Relaxed structures: In4AlP4As

Biaxial strain was applied to In4AlP4As in the (010) plane. Positive strain is tensile. Indices refer to the conventional cell of the ordered crystal (Imm2). On the tetragonal axes of the simpler crystal in which P and As aren't told apart, (010) is of the type {100}. The atoms and the rest of the lattice relaxed, so that the only stress is the imposed one.

In4AlP4As (Imm2), relaxed in HSE06:
{"group": "Imm2", "cell": {"a": 4.132, "b": 4.143, "c": 29.305}, "sites": [["Al", "2b", 0, 0.5, 0.4026], ["As", "2a", 0, 0, 0.3565], ["In", "2b", 0, 0.5, 0.2001], ["In", "2b", 0, 0.5, 0.5985], ["In", "2b", 0, 0.5, 0.8017], ["In", "2b", 0, 0.5, 0.9969], ["P", "2a", 0, 0, 0.1494], ["P", "2a", 0, 0, 0.5478], ["P", "2a", 0, 0, 0.751], ["P", "2a", 0, 0, 0.9456]]}

In4AlP4As (Imm2), relaxed in r2SCAN+D3(BJ):
{"group": "Imm2", "cell": {"a": 4.117, "b": 4.128, "c": 29.166}, "sites": [["Al", "2a", 0, 0, 0.4025], ["As", "2b", 0, 0.5, 0.3567], ["In", "2a", 0, 0, 0.2001], ["In", "2a", 0, 0, 0.5984], ["In", "2a", 0, 0, 0.8019], ["In", "2a", 0, 0, 0.9968], ["P", "2b", 0, 0.5, 0.1494], ["P", "2b", 0, 0.5, 0.5477], ["P", "2b", 0, 0.5, 0.7511], ["P", "2b", 0, 0.5, 0.9454]]}

In4AlP4As (Imm2), relaxed in r2SCANh:
{"group": "Imm2", "cell": {"a": 4.124, "b": 4.135, "c": 29.263}, "sites": [["Al", "2a", 0, 0, 0.4025], ["As", "2b", 0, 0.5, 0.3565], ["In", "2a", 0, 0, 0.2001], ["In", "2a", 0, 0, 0.5985], ["In", "2a", 0, 0, 0.8018], ["In", "2a", 0, 0, 0.9969], ["P", "2b", 0, 0.5, 0.1494], ["P", "2b", 0, 0.5, 0.5477], ["P", "2b", 0, 0.5, 0.7511], ["P", "2b", 0, 0.5, 0.9455]]}

In4AlP4As (Imm2), -1.5% biaxial strain in the (010) plane, relaxed in HSE06:
{"group": "Imm2", "cell": {"a": 4.07, "b": 4.186, "c": 28.865}, "sites": [["Al", "2a", 0, 0, 0.4023], ["As", "2b", 0, 0.5, 0.3571], ["In", "2a", 0, 0, 0.1996], ["In", "2a", 0, 0, 0.598], ["In", "2a", 0, 0, 0.8014], ["In", "2a", 0, 0, 0.9963], ["P", "2b", 0, 0.5, 0.1498], ["P", "2b", 0, 0.5, 0.5481], ["P", "2b", 0, 0.5, 0.7515], ["P", "2b", 0, 0.5, 0.9459]]}

In4AlP4As (Imm2), -1.5% biaxial strain in the (010) plane, relaxed in PBEsol:
{"group": "Imm2", "cell": {"a": 4.061, "b": 4.179, "c": 28.704}, "sites": [["Al", "2b", 0, 0.5, 0.4023], ["As", "2a", 0, 0, 0.3572], ["In", "2b", 0, 0.5, 0.1996], ["In", "2b", 0, 0.5, 0.5979], ["In", "2b", 0, 0.5, 0.8013], ["In", "2b", 0, 0.5, 0.9963], ["P", "2a", 0, 0, 0.1498], ["P", "2a", 0, 0, 0.5482], ["P", "2a", 0, 0, 0.7515], ["P", "2a", 0, 0, 0.946]]}

In4AlP4As (Imm2), -1.5% biaxial strain in the (010) plane, relaxed in r2SCAN:
{"group": "Imm2", "cell": {"a": 4.074, "b": 4.191, "c": 28.861}, "sites": [["Al", "2b", 0, 0.5, 0.4022], ["As", "2a", 0, 0, 0.3573], ["In", "2b", 0, 0.5, 0.1997], ["In", "2b", 0, 0.5, 0.5979], ["In", "2b", 0, 0.5, 0.8015], ["In", "2b", 0, 0.5, 0.9962], ["P", "2a", 0, 0, 0.1498], ["P", "2a", 0, 0, 0.5481], ["P", "2a", 0, 0, 0.7516], ["P", "2a", 0, 0, 0.9457]]}

In4AlP4As (Imm2), -1.5% biaxial strain in the (010) plane, relaxed in r2SCAN+D3(BJ):
{"group": "Imm2", "cell": {"a": 4.056, "b": 4.173, "c": 28.728}, "sites": [["Al", "2a", 0, 0, 0.4022], ["As", "2b", 0, 0.5, 0.3573], ["In", "2a", 0, 0, 0.1997], ["In", "2a", 0, 0, 0.5979], ["In", "2a", 0, 0, 0.8015], ["In", "2a", 0, 0, 0.9962], ["P", "2b", 0, 0.5, 0.1498], ["P", "2b", 0, 0.5, 0.5481], ["P", "2b", 0, 0.5, 0.7516], ["P", "2b", 0, 0.5, 0.9457]]}

In4AlP4As (Imm2), -1.5% biaxial strain in the (010) plane, relaxed in r2SCANh:
{"group": "Imm2", "cell": {"a": 4.063, "b": 4.179, "c": 28.824}, "sites": [["Al", "2b", 0, 0.5, 0.4022], ["As", "2a", 0, 0, 0.3571], ["In", "2b", 0, 0.5, 0.1997], ["In", "2b", 0, 0.5, 0.598], ["In", "2b", 0, 0.5, 0.8014], ["In", "2b", 0, 0.5, 0.9963], ["P", "2a", 0, 0, 0.1498], ["P", "2a", 0, 0, 0.5481], ["P", "2a", 0, 0, 0.7516], ["P", "2a", 0, 0, 0.9458]]}

In4AlP4As (Imm2), +1.5% biaxial strain in the (010) plane, relaxed in HSE06:
{"group": "Imm2", "cell": {"a": 4.104, "b": 4.194, "c": 29.744}, "sites": [["Al", "2b", 0, 0.5, 0.5972], ["As", "2a", 0, 0, 0.144], ["In", "2b", 0, 0.5, 0.0026], ["In", "2b", 0, 0.5, 0.1979], ["In", "2b", 0, 0.5, 0.4011], ["In", "2b", 0, 0.5, 0.7996], ["P", "2a", 0, 0, 0.351], ["P", "2a", 0, 0, 0.5546], ["P", "2a", 0, 0, 0.7494], ["P", "2a", 0, 0, 0.9525]]}

In4AlP4As (Imm2), +1.5% biaxial strain in the (010) plane, relaxed in PBEsol:
{"group": "Imm2", "cell": {"a": 4.092, "b": 4.184, "c": 29.578}, "sites": [["Al", "2a", 0, 0, 0.597], ["As", "2b", 0, 0.5, 0.1441], ["In", "2a", 0, 0, 0.0026], ["In", "2a", 0, 0, 0.198], ["In", "2a", 0, 0, 0.4011], ["In", "2a", 0, 0, 0.7996], ["P", "2b", 0, 0.5, 0.351], ["P", "2b", 0, 0.5, 0.5546], ["P", "2b", 0, 0.5, 0.7495], ["P", "2b", 0, 0.5, 0.9526]]}

In4AlP4As (Imm2), +1.5% biaxial strain in the (010) plane, relaxed in r2SCAN:
{"group": "Imm2", "cell": {"a": 4.108, "b": 4.198, "c": 29.74}, "sites": [["Al", "2a", 0, 0, 0.5972], ["As", "2b", 0, 0.5, 0.1439], ["In", "2a", 0, 0, 0.0027], ["In", "2a", 0, 0, 0.1978], ["In", "2a", 0, 0, 0.4011], ["In", "2a", 0, 0, 0.7995], ["P", "2b", 0, 0.5, 0.351], ["P", "2b", 0, 0.5, 0.5548], ["P", "2b", 0, 0.5, 0.7493], ["P", "2b", 0, 0.5, 0.9526]]}

In4AlP4As (Imm2), +1.5% biaxial strain in the (010) plane, relaxed in r2SCAN+D3(BJ):
{"group": "Imm2", "cell": {"a": 4.088, "b": 4.179, "c": 29.603}, "sites": [["Al", "2b", 0, 0.5, 0.5972], ["As", "2a", 0, 0, 0.1438], ["In", "2b", 0, 0.5, 0.0027], ["In", "2b", 0, 0.5, 0.1978], ["In", "2b", 0, 0.5, 0.4011], ["In", "2b", 0, 0.5, 0.7995], ["P", "2a", 0, 0, 0.351], ["P", "2a", 0, 0, 0.5549], ["P", "2a", 0, 0, 0.7493], ["P", "2a", 0, 0, 0.9527]]}

In4AlP4As (Imm2), +1.5% biaxial strain in the (010) plane, relaxed in r2SCANh:
{"group": "Imm2", "cell": {"a": 4.096, "b": 4.186, "c": 29.702}, "sites": [["Al", "2b", 0, 0.5, 0.5972], ["As", "2a", 0, 0, 0.144], ["In", "2b", 0, 0.5, 0.0027], ["In", "2b", 0, 0.5, 0.1978], ["In", "2b", 0, 0.5, 0.4011], ["In", "2b", 0, 0.5, 0.7995], ["P", "2a", 0, 0, 0.351], ["P", "2a", 0, 0, 0.5547], ["P", "2a", 0, 0, 0.7493], ["P", "2a", 0, 0, 0.9526]]}

In4AlP4As (Imm2), +3% biaxial strain in the (010) plane, relaxed in HSE06:
{"group": "Imm2", "cell": {"a": 4.07, "b": 4.256, "c": 30.184}, "sites": [["Al", "2a", 0, 0, 0.597], ["As", "2b", 0, 0.5, 0.1445], ["In", "2a", 0, 0, 0.0022], ["In", "2a", 0, 0, 0.1977], ["In", "2a", 0, 0, 0.4008], ["In", "2a", 0, 0, 0.7993], ["P", "2b", 0, 0.5, 0.3513], ["P", "2b", 0, 0.5, 0.5548], ["P", "2b", 0, 0.5, 0.7497], ["P", "2b", 0, 0.5, 0.9528]]}

In4AlP4As (Imm2), +3% biaxial strain in the (010) plane, relaxed in PBEsol:
{"group": "Imm2", "cell": {"a": 4.056, "b": 4.246, "c": 30.015}, "sites": [["Al", "2b", 0, 0.5, 0.5968], ["As", "2a", 0, 0, 0.1445], ["In", "2b", 0, 0.5, 0.0021], ["In", "2b", 0, 0.5, 0.1977], ["In", "2b", 0, 0.5, 0.4007], ["In", "2b", 0, 0.5, 0.7993], ["P", "2a", 0, 0, 0.3514], ["P", "2a", 0, 0, 0.5548], ["P", "2a", 0, 0, 0.7498], ["P", "2a", 0, 0, 0.9528]]}

In4AlP4As (Imm2), +3% biaxial strain in the (010) plane, relaxed in r2SCAN:
{"group": "Imm2", "cell": {"a": 4.074, "b": 4.26, "c": 30.179}, "sites": [["Al", "2b", 0, 0.5, 0.5971], ["As", "2a", 0, 0, 0.1443], ["In", "2b", 0, 0.5, 0.0023], ["In", "2b", 0, 0.5, 0.1975], ["In", "2b", 0, 0.5, 0.4008], ["In", "2b", 0, 0.5, 0.7992], ["P", "2a", 0, 0, 0.3513], ["P", "2a", 0, 0, 0.555], ["P", "2a", 0, 0, 0.7496], ["P", "2a", 0, 0, 0.9529]]}

In4AlP4As (Imm2), +3% biaxial strain in the (010) plane, relaxed in r2SCAN+D3(BJ):
{"group": "Imm2", "cell": {"a": 4.054, "b": 4.241, "c": 30.041}, "sites": [["Al", "2a", 0, 0, 0.597], ["As", "2b", 0, 0.5, 0.1443], ["In", "2a", 0, 0, 0.0023], ["In", "2a", 0, 0, 0.1975], ["In", "2a", 0, 0, 0.4008], ["In", "2a", 0, 0, 0.7992], ["P", "2b", 0, 0.5, 0.3513], ["P", "2b", 0, 0.5, 0.5551], ["P", "2b", 0, 0.5, 0.7496], ["P", "2b", 0, 0.5, 0.9529]]}

In4AlP4As (Imm2), +3% biaxial strain in the (010) plane, relaxed in r2SCANh:
{"group": "Imm2", "cell": {"a": 4.062, "b": 4.248, "c": 30.141}, "sites": [["Al", "2a", 0, 0, 0.5971], ["As", "2b", 0, 0.5, 0.1444], ["In", "2a", 0, 0, 0.0023], ["In", "2a", 0, 0, 0.1976], ["In", "2a", 0, 0, 0.4008], ["In", "2a", 0, 0, 0.7992], ["P", "2b", 0, 0.5, 0.3513], ["P", "2b", 0, 0.5, 0.5549], ["P", "2b", 0, 0.5, 0.7497], ["P", "2b", 0, 0.5, 0.9528]]}

In4AlP4As (Imm2), +3% biaxial strain in the (010) plane, other dimensions held, relaxed in HSE06:
{"group": "Imm2", "cell": {"a": 4.143, "b": 4.256, "c": 30.184}, "sites": [["Al", "2a", 0, 0, 0.5972], ["As", "2b", 0, 0.5, 0.1442], ["In", "2a", 0, 0, 0.0025], ["In", "2a", 0, 0, 0.198], ["In", "2a", 0, 0, 0.4011], ["In", "2a", 0, 0, 0.7996], ["P", "2b", 0, 0.5, 0.351], ["P", "2b", 0, 0.5, 0.5545], ["P", "2b", 0, 0.5, 0.7495], ["P", "2b", 0, 0.5, 0.9525]]}

In4AlP4As (Imm2), +3% biaxial strain in the (010) plane, other dimensions held, relaxed in PBEsol:
{"group": "Imm2", "cell": {"a": 4.133, "b": 4.246, "c": 30.015}, "sites": [["Al", "2a", 0, 0, 0.5971], ["As", "2b", 0, 0.5, 0.1442], ["In", "2a", 0, 0, 0.0024], ["In", "2a", 0, 0, 0.198], ["In", "2a", 0, 0, 0.401], ["In", "2a", 0, 0, 0.7996], ["P", "2b", 0, 0.5, 0.3511], ["P", "2b", 0, 0.5, 0.5545], ["P", "2b", 0, 0.5, 0.7496], ["P", "2b", 0, 0.5, 0.9525]]}

In4AlP4As (Imm2), +3% biaxial strain in the (010) plane, other dimensions held, relaxed in r2SCAN:
{"group": "Imm2", "cell": {"a": 4.147, "b": 4.26, "c": 30.179}, "sites": [["Al", "2b", 0, 0.5, 0.5972], ["As", "2a", 0, 0, 0.144], ["In", "2b", 0, 0.5, 0.0026], ["In", "2b", 0, 0.5, 0.1978], ["In", "2b", 0, 0.5, 0.4011], ["In", "2b", 0, 0.5, 0.7995], ["P", "2a", 0, 0, 0.351], ["P", "2a", 0, 0, 0.5547], ["P", "2a", 0, 0, 0.7494], ["P", "2a", 0, 0, 0.9526]]}

In4AlP4As (Imm2), +3% biaxial strain in the (010) plane, other dimensions held, relaxed in r2SCAN+D3(BJ):
{"group": "Imm2", "cell": {"a": 4.128, "b": 4.241, "c": 30.041}, "sites": [["Al", "2b", 0, 0.5, 0.5972], ["As", "2a", 0, 0, 0.144], ["In", "2b", 0, 0.5, 0.0026], ["In", "2b", 0, 0.5, 0.1978], ["In", "2b", 0, 0.5, 0.4011], ["In", "2b", 0, 0.5, 0.7995], ["P", "2a", 0, 0, 0.351], ["P", "2a", 0, 0, 0.5548], ["P", "2a", 0, 0, 0.7494], ["P", "2a", 0, 0, 0.9526]]}

In4AlP4As (Imm2), +3% biaxial strain in the (010) plane, other dimensions held, relaxed in r2SCANh:
{"group": "Imm2", "cell": {"a": 4.135, "b": 4.248, "c": 30.141}, "sites": [["Al", "2a", 0, 0, 0.5973], ["As", "2b", 0, 0.5, 0.1442], ["In", "2a", 0, 0, 0.0025], ["In", "2a", 0, 0, 0.1979], ["In", "2a", 0, 0, 0.401], ["In", "2a", 0, 0, 0.7995], ["P", "2b", 0, 0.5, 0.351], ["P", "2b", 0, 0.5, 0.5546], ["P", "2b", 0, 0.5, 0.7494], ["P", "2b", 0, 0.5, 0.9525]]}
